Orthorhombic TiNb5Co4Ni2 from first principles

TiNb5Co4Ni2 was modelled from TiNb5Co6 (Immm) by replacing 33.3% of the Co by Ni in an ordered pattern.

Method
The geometry is from r2SCAN (VASP, 450 eV cutoff) under symmetry constraints. Single-point runs followed with BEEF-vdW (VASP). Values from PBEsol (VASP) and the machine-learned potential PET-OMat-S follow a separate relaxation.

Computing times, on virtual CPUs of a shared Intel Xeon server
Method | k-points | One run
r2SCAN (VASP) | 7×7×7 | not given
r2SCAN (GPAW) | 7×7×7 | 19 min on 8 CPUs
PBEsol (VASP) | 7×7×7 | not given
BEEF-vdW (VASP) | 7×7×7 | not given
PET-OMat-S | n/a | under 1 s on 1 CPU
One run is the wall time to compute the 12-atom cell from scratch, at fixed geometry with those k-points, plus any analysis of its bands, orbitals and charges, which differs between methods.

The properties listed below are for a state with no moment on Co or Ni. BEEF-vdW is a GGA with nonlocal correlation for dispersion forces, fitted with surface chemistry in mind. The density of states is a broadened average over interpolated bands, and can be 20% or more from the value at the Fermi level itself.

Structure
The crystal is orthorhombic, Imm2 (No. 44), with a = 4.196 Å, b = 12.005 Å, c = 6.577 Å. Its sites are Ti 2a (0, 0, 0.996); Co 2b (1/2, 0, 0.199), 2b (0, 1/2, 0.297), 4d (0, 0.1652, 0.788); Ni 4d (0, 0.1644, 0.215); Nb 2a (0, 0, 0.501), 4d (0, 0.3599, 0.000), 4d (0, 0.3113, 0.501).

Stability
At 0 K, PET-OMat-S finds it unstable against strain.

Properties
Property | r2SCAN | PBEsol | PET-OMat-S | BEEF-vdW
Formation energy (eV/atom) | −0.106 | −0.200 | −0.162 | n/a
Volume per atom (Å³) | 13.80 | 13.53 | 14.18 | n/a
Density of states within 0.4 eV of E_F (states/eV per atom) | 0.94 | 0.99 | n/a | 1.02

It has no band gap in r2SCAN, and the states at the Fermi level are mainly Co d and Nb d.